Relaxed structures: Sc6InN7

In Sc6InN7 at 6 GPa, every Sc atom was replaced by Al or Ga. Each began in the structure of Sc6InN7, and the atoms and the lattice relaxed at 6 GPa within its symmetry.

Al6InN7 (R-3m), at 6 GPa, relaxed in PBEsol (VASP):
{"group": "R-3m", "cell": {"a": 2.899, "c": 50.111}, "sites": [["Al", "6c", 0, 0, 0.1436], ["Al", "6c", 0, 0, 0.2819], ["Al", "6c", 0, 0, 0.4309], ["In", "3a", 0, 0, 0], ["N", "3b", 0, 0, 0.5], ["N", "6c", 0, 0, 0.0746], ["N", "6c", 0, 0, 0.2127], ["N", "6c", 0, 0, 0.3628]]}

Ga6InN7 (R-3m), at 6 GPa, relaxed in PBEsol (VASP):
{"group": "R-3m", "cell": {"a": 3.003, "c": 51.665}, "sites": [["Ga", "6c", 0, 0, 0.1434], ["Ga", "6c", 0, 0, 0.2831], ["Ga", "6c", 0, 0, 0.4302], ["In", "3a", 0, 0, 0], ["N", "3b", 0, 0, 0.5], ["N", "6c", 0, 0, 0.0736], ["N", "6c", 0, 0, 0.2132], ["N", "6c", 0, 0, 0.361]]}
